Orthorhombic CrW2CO2 from first principles

CrW2CO2 was derived from CrW2CN2 (Amm2; itself made from WN by substitution) by replacing N by O.

VASP relaxed the cell in PBEsol, with PBE PAW potentials (C, O, Cr_pv, W_sv), a 520 eV cutoff, Gaussian smearing of 0.1 eV. That geometry also served for LAK (VASP).

Computing times, on virtual CPUs of a shared server
Method | k-points | One run
PBEsol (VASP) | 12×12×12 | 4 min on 6 CPUs
LAK (VASP) | 12×12×12 | 5 min on 16 CPUs
One run is the wall time to compute the 6-atom cell from scratch, at fixed geometry with those k-points, plus any analysis of its bands, orbitals and charges, which differs between methods.

A machine-learned potential finds that this structure, once disturbed, distorts and gains at least 117 meV per atom. The formation energy's elemental references include diamond-cubic C. The density of states is a broadened average over interpolated bands, and can be 20% or more from the value at the Fermi level itself. Bulk CrW2CO2 was computed with parallel spins. At its relaxed geometry under PBEsol, one antiparallel start ends about 65 meV per magnetic atom higher, and no other order was tried.

{"space_group": "Amm2 (No. 38)", "abc_angstrom": [2.887, 2.866, 14.708], "angles": [90, 90, 90], "sites": [["C", "2a", 0, 0, 0.1112], ["O", "2a", 0, 0, 0.4437], ["O", "2a", 0, 0, 0.7839], ["Cr", "2b", 0.5, 0, 0.325], ["W", "2b", 0.5, 0, 0.0047], ["W", "2b", 0.5, 0, 0.6649]]}

Formation energy (eV/atom): PBEsol gives −0.609
Spin moment per atom (μB): PBEsol gives 0.48, LAK gives 0.52
Volume per atom (Å³): PBEsol gives 10.14
Density of states at E_F (states/eV per atom): PBEsol gives 0.56, LAK gives 0.44

It has no band gap in PBEsol, and the states at the Fermi level are mainly Cr d and W d. Local-orbital PBE in the program CP2K has no result, as it failed a test of convergence.